Relaxed structures: W2MoSi6

Films of W2MoSi6 with (110) faces were cut to different thicknesses. Each has the bulk's composition, and bare surfaces. Indices refer to the conventional cell of the ordered crystal (Fmmm). On the tetragonal axes of the simpler crystal in which Mo and W aren't told apart, (110) is of the type {112}. The in-plane lattice was held at the bulk's, and all atoms relaxed.

The (110) surface of W2MoSi6 (Fmmm), 3.9 Å film, relaxed in PBEsol (VASP):
18
Lattice="13.5786 0 0 0 4.5177 0 0 0 16.254" pbc="T T F"
Si 4.476 1.652 6.214
Si 9.102 1.652 6.214
Si 0 1.844 6.653
Mo 6.789 1.129 7.037
W 2.325 1.223 7.445
W 11.253 1.223 7.445
Si 4.571 4.38 7.694
Si 9.008 4.38 7.694
Si 0 0.01 8.142
Si 6.789 3.392 8.112
Si 2.219 3.539 8.56
Si 11.36 3.539 8.56
W 4.464 2.179 8.809
W 9.115 2.179 8.809
Mo 0 2.273 9.217
Si 6.789 1.558 9.601
Si 2.313 1.75 10.04
Si 11.266 1.75 10.04

The (110) surface of W2MoSi6 (Fmmm), 5.9 Å film, relaxed in PBEsol (VASP):
27
Lattice="13.5786 0 0 0 4.5177 0 0 0 18.2128" pbc="T T F"
Si 0 1.822 6.408
Si 4.521 1.843 6.429
Si 9.057 1.843 6.429
W 2.264 1.198 7.288
Mo 6.789 1.198 7.289
W 11.315 1.198 7.288
Si 0 4.499 7.832
Si 4.53 4.498 7.832
Si 9.049 4.498 7.832
Si 2.252 3.413 8.397
Si 6.789 3.419 8.402
Si 11.326 3.413 8.397
Mo 0 2.268 9.106
W 4.53 2.268 9.106
W 9.049 2.268 9.106
Si 2.252 1.122 9.816
Si 6.789 1.117 9.811
Si 11.326 1.122 9.816
Si 0 0.037 10.38
Si 4.53 0.037 10.381
Si 9.049 0.037 10.381
W 2.264 3.337 10.925
Mo 6.789 3.337 10.924
W 11.315 3.337 10.925
Si 0 2.714 11.805
Si 4.521 2.693 11.783
Si 9.057 2.693 11.783

The (110) surface of W2MoSi6 (Fmmm), 7.8 Å film, relaxed in PBEsol (VASP):
36
Lattice="13.5786 0 0 0 4.5177 0 0 0 20.1715" pbc="T T F"
Si 0 1.906 6.429
Si 4.521 1.919 6.439
Si 9.057 1.919 6.439
Mo 6.789 1.213 7.242
W 2.262 1.222 7.253
W 11.316 1.222 7.253
Si 0 0.009 7.824
Si 4.529 4.517 7.81
Si 9.05 4.517 7.81
Si 2.255 3.431 8.382
Si 6.789 3.427 8.38
Si 11.324 3.431 8.382
Mo 0 2.277 9.146
W 4.527 2.272 9.133
W 9.052 2.272 9.133
Si 2.259 1.15 9.767
Si 6.789 1.144 9.753
Si 11.32 1.15 9.767
Si 0 0.007 10.418
Si 4.53 0.002 10.405
Si 9.048 0.002 10.405
W 2.262 3.398 11.038
Mo 6.789 3.392 11.026
W 11.316 3.398 11.038
Si 0 2.243 11.792
Si 4.535 2.239 11.79
Si 9.044 2.239 11.79
Si 6.789 1.143 12.348
Si 2.261 1.152 12.362
Si 11.318 1.152 12.362
W 4.527 4.448 12.918
W 9.052 4.448 12.918
Mo 0 4.456 12.929
Si 2.268 3.751 13.732
Si 6.789 3.763 13.743
Si 11.311 3.751 13.732
